Crystal record: NbW2Al (I41/amd)

NbW2Al was built from TaW2Al (Fm-3m; itself made from TaRu2Al by substitution) by replacing Ta by Nb, then rearranging the Al and Nb atoms into a pattern of space group I41/amd.

The geometry is from r2SCAN (our DFT code, 500 eV cutoff) under symmetry constraints. Single-point runs followed with the hybrid HSE06 (our DFT code). Values from PBEsol (our DFT code) follow a separate relaxation.

Computing times, on virtual CPUs of a shared AMD EPYC server
Method | k-points | One run
r2SCAN (our DFT code) | 5×5×5 | 70 s on 1 CPU
r2SCAN (VASP) | 5×5×5 | not given
PBEsol (our DFT code) | 5×5×5 | 32 s on 1 CPU
TM (VASP) | 5×5×5 | not given
r2SCAN+SOC (our DFT code) | 5×5×5 | 76 s on 2 CPUs
HSE06 (our DFT code) | 5×5×5 | 54 s on 8 CPUs
HSE12s (our DFT code) | 5×5×5 | 62 s on 8 CPUs
One run is the wall time to compute the 16-atom cell from scratch, at fixed geometry with those k-points, plus any analysis of its bands, orbitals and charges, which differs between methods.

HSE06 tends to make a metal's bands too wide and its moments too large, so a GGA is often nearer to measurement. The density of states is a broadened average over interpolated bands, and can be 20% or more from the value at the Fermi level itself.

Property | r2SCAN | HSE06 | PBEsol
Formation energy (eV/atom) | 0.126 | n/a | 0.130
Volume per atom (Å³) | 16.12 | n/a | 15.87
Bulk modulus (GPa) | n/a | n/a | 219
Density of states within 0.4 eV of E_F (states/eV per atom) | 0.78 | 0.62 | 0.84
Shear modulus (GPa) | n/a | n/a | 61

It has no band gap in r2SCAN, and the states at the Fermi level are mainly W d. It has none in HSE06 or HSE12s either.

At 0 K, PBEsol finds it unstable, with imaginary vibration at the zone centre (down to 27i cm⁻¹). In r2SCAN another ordering, of space group P4/mmm, lies 66 meV/atom lower.

The crystal is tetragonal (I41/amd). Its primitive cell in extended XYZ format, in Å:
16
Lattice="0 6.5013 -0.0025 0 0.0025 6.5013 6.1011 3.2519 3.2494" pbc="T T T"
Al 3.069 3.252 3.249
Al 0.019 3.253 6.5
Al 6.082 3.252 3.249
Al 3.032 3.253 6.5
Nb 2.981 6.504 6.499
Nb 6.032 3.253 6.5
Nb 0.069 3.252 3.249
Nb 3.12 6.503 3.248
W 4.576 4.884 8.12
W 1.525 4.883 4.869
W 4.576 8.124 4.878
W 1.525 1.621 1.63
W 4.576 8.125 8.119
W 1.525 1.622 4.87
W 4.576 4.883 4.879
W 1.525 4.882 1.628